Relaxed structures: Sr2OIBr

Biaxial strain was applied to Sr2OIBr in the (100) plane. Positive strain is tensile. Indices refer to the conventional cell of the ordered crystal (Ima2). The atoms and the rest of the lattice relaxed, so that the only stress is the imposed one.

Sr2OIBr (Ima2), relaxed in rev-vdW-DF2 (VASP):
{"group": "Ima2", "cell": {"a": 6.406, "b": 12.465, "c": 7.384}, "sites": [["Br", "4b", 0.25, 0.1488, 0.6015], ["I", "4b", 0.25, 0.6491, 0.3871], ["O", "4a", 0, 0, 0.2504], ["Sr", "4b", 0.25, 0.0975, 0.0767], ["Sr", "4b", 0.25, 0.5868, 0.9344]]}

Sr2OIBr (Ima2), relaxed in r2SCAN+SOC (our DFT code):
{"group": "Ima2", "cell": {"a": 6.373, "b": 12.509, "c": 7.586}, "sites": [["Br", "4b", 0.25, 0.151, 0.5861], ["I", "4b", 0.25, 0.6457, 0.3847], ["O", "4a", 0, 0, 0.2553], ["Sr", "4b", 0.25, 0.0966, 0.0887], ["Sr", "4b", 0.25, 0.587, 0.9351]]}

Sr2OIBr (Ima2), relaxed in r2SCANh (our DFT code):
{"group": "Ima2", "cell": {"a": 6.364, "b": 12.499, "c": 7.581}, "sites": [["Br", "4b", 0.25, 0.1512, 0.5857], ["I", "4b", 0.25, 0.6456, 0.3846], ["O", "4a", 0, 0, 0.2555], ["Sr", "4b", 0.25, 0.0965, 0.0891], ["Sr", "4b", 0.25, 0.587, 0.935]]}

Sr2OIBr (Ima2), relaxed in HSE06 (our DFT code):
{"group": "Ima2", "cell": {"a": 6.343, "b": 12.446, "c": 7.784}, "sites": [["Br", "4b", 0.25, 0.1529, 0.5783], ["I", "4b", 0.25, 0.6428, 0.3809], ["O", "4a", 0, 0, 0.2589], ["Sr", "4b", 0.25, 0.0955, 0.0966], ["Sr", "4b", 0.25, 0.5872, 0.9353]]}

Sr2OIBr (Ima2), relaxed in vdW-DF-cx (SIESTA):
{"group": "Ima2", "cell": {"a": 6.39, "b": 12.594, "c": 7.278}, "sites": [["Br", "4b", 0.25, 0.1482, 0.5983], ["I", "4b", 0.25, 0.6491, 0.3913], ["O", "4a", 0, 0, 0.2498], ["Sr", "4b", 0.25, 0.0987, 0.0777], ["Sr", "4b", 0.25, 0.5879, 0.933]]}

Sr2OIBr (Ima2), -1.5% biaxial strain in the (100) plane, relaxed in r2SCAN (our DFT code):
{"group": "Ima2", "cell": {"a": 6.434, "b": 12.319, "c": 7.478}, "sites": [["Br", "4b", 0.25, 0.1492, 0.5983], ["I", "4b", 0.25, 0.6475, 0.3844], ["O", "4a", 0, 0, 0.2522], ["Sr", "4b", 0.25, 0.0969, 0.0811], ["Sr", "4b", 0.25, 0.5862, 0.934]]}

Sr2OIBr (Ima2), -1.5% biaxial strain in the (100) plane, relaxed in PBEsol (our DFT code):
{"group": "Ima2", "cell": {"a": 6.382, "b": 12.195, "c": 7.257}, "sites": [["Br", "4b", 0.25, 0.1478, 0.6064], ["I", "4b", 0.25, 0.6491, 0.3865], ["O", "4a", 0, 0, 0.2492], ["Sr", "4b", 0.25, 0.0979, 0.0744], ["Sr", "4b", 0.25, 0.5864, 0.9335]]}

Sr2OIBr (Ima2), -1.5% biaxial strain in the (100) plane, relaxed in r2SCAN+SOC (our DFT code):
{"group": "Ima2", "cell": {"a": 6.435, "b": 12.322, "c": 7.474}, "sites": [["Br", "4b", 0.25, 0.1492, 0.5984], ["I", "4b", 0.25, 0.6475, 0.3845], ["O", "4a", 0, 0, 0.2521], ["Sr", "4b", 0.25, 0.0969, 0.081], ["Sr", "4b", 0.25, 0.5862, 0.934]]}

Sr2OIBr (Ima2), -1.5% biaxial strain in the (100) plane, relaxed in r2SCANh (our DFT code):
{"group": "Ima2", "cell": {"a": 6.426, "b": 12.312, "c": 7.468}, "sites": [["Br", "4b", 0.25, 0.1494, 0.5981], ["I", "4b", 0.25, 0.6475, 0.3843], ["O", "4a", 0, 0, 0.2522], ["Sr", "4b", 0.25, 0.0968, 0.0814], ["Sr", "4b", 0.25, 0.5862, 0.9339]]}

Sr2OIBr (Ima2), -1.5% biaxial strain in the (100) plane, relaxed in HSE06 (our DFT code):
{"group": "Ima2", "cell": {"a": 6.401, "b": 12.259, "c": 7.666}, "sites": [["Br", "4b", 0.25, 0.1505, 0.5923], ["I", "4b", 0.25, 0.6449, 0.38], ["O", "4a", 0, 0, 0.2553], ["Sr", "4b", 0.25, 0.0957, 0.0883], ["Sr", "4b", 0.25, 0.5864, 0.9342]]}

Sr2OIBr (Ima2), -1.5% biaxial strain in the (100) plane, relaxed in vdW-DF-cx (SIESTA):
{"group": "Ima2", "cell": {"a": 6.444, "b": 12.406, "c": 7.169}, "sites": [["Br", "4b", 0.25, 0.1477, 0.6031], ["I", "4b", 0.25, 0.6494, 0.3915], ["O", "4a", 0, 0, 0.2484], ["Sr", "4b", 0.25, 0.0996, 0.0743], ["Sr", "4b", 0.25, 0.588, 0.9327]]}

Sr2OIBr (Ima2), -0.75% biaxial strain in the (100) plane, relaxed in r2SCAN (our DFT code):
{"group": "Ima2", "cell": {"a": 6.403, "b": 12.412, "c": 7.535}, "sites": [["Br", "4b", 0.25, 0.15, 0.5925], ["I", "4b", 0.25, 0.6466, 0.3846], ["O", "4a", 0, 0, 0.2536], ["Sr", "4b", 0.25, 0.0967, 0.0847], ["Sr", "4b", 0.25, 0.5866, 0.9346]]}

Sr2OIBr (Ima2), -0.75% biaxial strain in the (100) plane, relaxed in PBEsol (our DFT code):
{"group": "Ima2", "cell": {"a": 6.351, "b": 12.288, "c": 7.312}, "sites": [["Br", "4b", 0.25, 0.1482, 0.6026], ["I", "4b", 0.25, 0.6486, 0.3865], ["O", "4a", 0, 0, 0.2502], ["Sr", "4b", 0.25, 0.0976, 0.0768], ["Sr", "4b", 0.25, 0.5866, 0.9339]]}

Sr2OIBr (Ima2), -0.75% biaxial strain in the (100) plane, relaxed in r2SCAN+SOC (our DFT code):
{"group": "Ima2", "cell": {"a": 6.403, "b": 12.416, "c": 7.531}, "sites": [["Br", "4b", 0.25, 0.15, 0.5926], ["I", "4b", 0.25, 0.6467, 0.3846], ["O", "4a", 0, 0, 0.2536], ["Sr", "4b", 0.25, 0.0967, 0.0846], ["Sr", "4b", 0.25, 0.5866, 0.9345]]}

Sr2OIBr (Ima2), -0.75% biaxial strain in the (100) plane, relaxed in r2SCANh (our DFT code):
{"group": "Ima2", "cell": {"a": 6.394, "b": 12.406, "c": 7.525}, "sites": [["Br", "4b", 0.25, 0.1501, 0.5923], ["I", "4b", 0.25, 0.6466, 0.3845], ["O", "4a", 0, 0, 0.2537], ["Sr", "4b", 0.25, 0.0966, 0.0851], ["Sr", "4b", 0.25, 0.5866, 0.9344]]}

Sr2OIBr (Ima2), -0.75% biaxial strain in the (100) plane, relaxed in HSE06 (our DFT code):
{"group": "Ima2", "cell": {"a": 6.37, "b": 12.353, "c": 7.724}, "sites": [["Br", "4b", 0.25, 0.1516, 0.5854], ["I", "4b", 0.25, 0.6439, 0.3805], ["O", "4a", 0, 0, 0.257], ["Sr", "4b", 0.25, 0.0956, 0.0924], ["Sr", "4b", 0.25, 0.5869, 0.9347]]}

Sr2OIBr (Ima2), -0.75% biaxial strain in the (100) plane, relaxed in vdW-DF-cx (SIESTA):
{"group": "Ima2", "cell": {"a": 6.417, "b": 12.501, "c": 7.224}, "sites": [["Br", "4b", 0.25, 0.1479, 0.6009], ["I", "4b", 0.25, 0.6493, 0.3913], ["O", "4a", 0, 0, 0.2491], ["Sr", "4b", 0.25, 0.0992, 0.0759], ["Sr", "4b", 0.25, 0.588, 0.9328]]}

Sr2OIBr (Ima2), +0.75% biaxial strain in the (100) plane, relaxed in r2SCAN (our DFT code):
{"group": "Ima2", "cell": {"a": 6.343, "b": 12.6, "c": 7.649}, "sites": [["Br", "4b", 0.25, 0.1523, 0.5788], ["I", "4b", 0.25, 0.6445, 0.3848], ["O", "4a", 0, 0, 0.2573], ["Sr", "4b", 0.25, 0.0965, 0.0932], ["Sr", "4b", 0.25, 0.5875, 0.9359]]}

Sr2OIBr (Ima2), +0.75% biaxial strain in the (100) plane, relaxed in PBEsol (our DFT code):
{"group": "Ima2", "cell": {"a": 6.29, "b": 12.473, "c": 7.423}, "sites": [["Br", "4b", 0.25, 0.1496, 0.5927], ["I", "4b", 0.25, 0.6473, 0.3866], ["O", "4a", 0, 0, 0.2529], ["Sr", "4b", 0.25, 0.097, 0.0831], ["Sr", "4b", 0.25, 0.5871, 0.9348]]}

Sr2OIBr (Ima2), +0.75% biaxial strain in the (100) plane, relaxed in r2SCAN+SOC (our DFT code):
{"group": "Ima2", "cell": {"a": 6.344, "b": 12.603, "c": 7.645}, "sites": [["Br", "4b", 0.25, 0.1523, 0.5789], ["I", "4b", 0.25, 0.6445, 0.3848], ["O", "4a", 0, 0, 0.2573], ["Sr", "4b", 0.25, 0.0965, 0.0932], ["Sr", "4b", 0.25, 0.5875, 0.9358]]}

Sr2OIBr (Ima2), +0.75% biaxial strain in the (100) plane, relaxed in r2SCANh (our DFT code):
{"group": "Ima2", "cell": {"a": 6.335, "b": 12.593, "c": 7.639}, "sites": [["Br", "4b", 0.25, 0.1525, 0.5785], ["I", "4b", 0.25, 0.6445, 0.3847], ["O", "4a", 0, 0, 0.2574], ["Sr", "4b", 0.25, 0.0964, 0.0936], ["Sr", "4b", 0.25, 0.5874, 0.9358]]}

Sr2OIBr (Ima2), +0.75% biaxial strain in the (100) plane, relaxed in HSE06 (our DFT code):
{"group": "Ima2", "cell": {"a": 6.317, "b": 12.539, "c": 7.841}, "sites": [["Br", "4b", 0.25, 0.1542, 0.5718], ["I", "4b", 0.25, 0.6419, 0.3813], ["O", "4a", 0, 0, 0.2606], ["Sr", "4b", 0.25, 0.0955, 0.1005], ["Sr", "4b", 0.25, 0.5875, 0.9358]]}

Sr2OIBr (Ima2), +0.75% biaxial strain in the (100) plane, relaxed in vdW-DF-cx (SIESTA):
{"group": "Ima2", "cell": {"a": 6.364, "b": 12.69, "c": 7.333}, "sites": [["Br", "4b", 0.25, 0.1487, 0.5947], ["I", "4b", 0.25, 0.6488, 0.3911], ["O", "4a", 0, 0, 0.2508], ["Sr", "4b", 0.25, 0.0983, 0.0802], ["Sr", "4b", 0.25, 0.588, 0.9332]]}

Sr2OIBr (Ima2), +1.5% biaxial strain in the (100) plane, relaxed in r2SCAN (our DFT code):
{"group": "Ima2", "cell": {"a": 6.317, "b": 12.694, "c": 7.706}, "sites": [["Br", "4b", 0.25, 0.1537, 0.5718], ["I", "4b", 0.25, 0.6433, 0.3848], ["O", "4a", 0, 0, 0.2593], ["Sr", "4b", 0.25, 0.0965, 0.0976], ["Sr", "4b", 0.25, 0.5878, 0.9365]]}

Sr2OIBr (Ima2), +1.5% biaxial strain in the (100) plane, relaxed in PBEsol (our DFT code):
{"group": "Ima2", "cell": {"a": 6.261, "b": 12.566, "c": 7.478}, "sites": [["Br", "4b", 0.25, 0.1508, 0.5857], ["I", "4b", 0.25, 0.6463, 0.3866], ["O", "4a", 0, 0, 0.2548], ["Sr", "4b", 0.25, 0.0969, 0.0874], ["Sr", "4b", 0.25, 0.5875, 0.9355]]}

Sr2OIBr (Ima2), +1.5% biaxial strain in the (100) plane, relaxed in rev-vdW-DF2 (VASP):
{"group": "Ima2", "cell": {"a": 6.348, "b": 12.652, "c": 7.494}, "sites": [["Br", "4b", 0.25, 0.1501, 0.5923], ["I", "4b", 0.25, 0.6479, 0.3871], ["O", "4a", 0, 0, 0.2529], ["Sr", "4b", 0.25, 0.097, 0.0826], ["Sr", "4b", 0.25, 0.5872, 0.9351]]}

Sr2OIBr (Ima2), +1.5% biaxial strain in the (100) plane, relaxed in r2SCAN+SOC (our DFT code):
{"group": "Ima2", "cell": {"a": 6.317, "b": 12.697, "c": 7.702}, "sites": [["Br", "4b", 0.25, 0.1538, 0.5718], ["I", "4b", 0.25, 0.6434, 0.3848], ["O", "4a", 0, 0, 0.2593], ["Sr", "4b", 0.25, 0.0965, 0.0977], ["Sr", "4b", 0.25, 0.5878, 0.9365]]}

Sr2OIBr (Ima2), +1.5% biaxial strain in the (100) plane, relaxed in r2SCANh (our DFT code):
{"group": "Ima2", "cell": {"a": 6.309, "b": 12.687, "c": 7.696}, "sites": [["Br", "4b", 0.25, 0.1539, 0.5714], ["I", "4b", 0.25, 0.6433, 0.3847], ["O", "4a", 0, 0, 0.2594], ["Sr", "4b", 0.25, 0.0964, 0.098], ["Sr", "4b", 0.25, 0.5878, 0.9364]]}

Sr2OIBr (Ima2), +1.5% biaxial strain in the (100) plane, relaxed in HSE06 (our DFT code):
{"group": "Ima2", "cell": {"a": 6.293, "b": 12.633, "c": 7.899}, "sites": [["Br", "4b", 0.25, 0.1555, 0.5659], ["I", "4b", 0.25, 0.6409, 0.3818], ["O", "4a", 0, 0, 0.2622], ["Sr", "4b", 0.25, 0.0954, 0.104], ["Sr", "4b", 0.25, 0.5877, 0.9361]]}

Sr2OIBr (Ima2), +1.5% biaxial strain in the (100) plane, relaxed in vdW-DF-cx (SIESTA):
{"group": "Ima2", "cell": {"a": 6.338, "b": 12.784, "c": 7.388}, "sites": [["Br", "4b", 0.25, 0.1494, 0.5902], ["I", "4b", 0.25, 0.6482, 0.391], ["O", "4a", 0, 0, 0.252], ["Sr", "4b", 0.25, 0.098, 0.0832], ["Sr", "4b", 0.25, 0.5881, 0.9336]]}

Sr2OIBr (Ima2), +1.5% biaxial strain in the (100) plane, other dimensions held, relaxed in r2SCAN (our DFT code):
{"group": "Ima2", "cell": {"a": 6.371, "b": 12.694, "c": 7.706}, "sites": [["Br", "4b", 0.25, 0.1539, 0.5716], ["I", "4b", 0.25, 0.6434, 0.3847], ["O", "4a", 0, 0, 0.2594], ["Sr", "4b", 0.25, 0.0962, 0.0981], ["Sr", "4b", 0.25, 0.5875, 0.9362]]}

Sr2OIBr (Ima2), +1.5% biaxial strain in the (100) plane, other dimensions held, relaxed in PBEsol (our DFT code):
{"group": "Ima2", "cell": {"a": 6.32, "b": 12.566, "c": 7.478}, "sites": [["Br", "4b", 0.25, 0.1509, 0.5867], ["I", "4b", 0.25, 0.6465, 0.3865], ["O", "4a", 0, 0, 0.2546], ["Sr", "4b", 0.25, 0.0965, 0.0873], ["Sr", "4b", 0.25, 0.587, 0.935]]}

Sr2OIBr (Ima2), +1.5% biaxial strain in the (100) plane, other dimensions held, relaxed in r2SCAN+SOC (our DFT code):
{"group": "Ima2", "cell": {"a": 6.373, "b": 12.697, "c": 7.702}, "sites": [["Br", "4b", 0.25, 0.154, 0.5717], ["I", "4b", 0.25, 0.6434, 0.3847], ["O", "4a", 0, 0, 0.2594], ["Sr", "4b", 0.25, 0.0962, 0.0981], ["Sr", "4b", 0.25, 0.5874, 0.9361]]}

Sr2OIBr (Ima2), +1.5% biaxial strain in the (100) plane, other dimensions held, relaxed in r2SCANh (our DFT code):
{"group": "Ima2", "cell": {"a": 6.364, "b": 12.687, "c": 7.696}, "sites": [["Br", "4b", 0.25, 0.1542, 0.5713], ["I", "4b", 0.25, 0.6434, 0.3846], ["O", "4a", 0, 0, 0.2595], ["Sr", "4b", 0.25, 0.0961, 0.0985], ["Sr", "4b", 0.25, 0.5874, 0.9361]]}

Sr2OIBr (Ima2), +1.5% biaxial strain in the (100) plane, other dimensions held, relaxed in HSE06 (our DFT code):
{"group": "Ima2", "cell": {"a": 6.342, "b": 12.633, "c": 7.899}, "sites": [["Br", "4b", 0.25, 0.1558, 0.5653], ["I", "4b", 0.25, 0.6409, 0.3816], ["O", "4a", 0, 0, 0.2624], ["Sr", "4b", 0.25, 0.0952, 0.1047], ["Sr", "4b", 0.25, 0.5874, 0.936]]}

Sr2OIBr (Ima2), +1.5% biaxial strain in the (100) plane, other dimensions held, relaxed in vdW-DF-cx (SIESTA):
{"group": "Ima2", "cell": {"a": 6.39, "b": 12.784, "c": 7.388}, "sites": [["Br", "4b", 0.25, 0.1495, 0.5912], ["I", "4b", 0.25, 0.6484, 0.3909], ["O", "4a", 0, 0, 0.2519], ["Sr", "4b", 0.25, 0.0977, 0.083], ["Sr", "4b", 0.25, 0.5877, 0.9331]]}
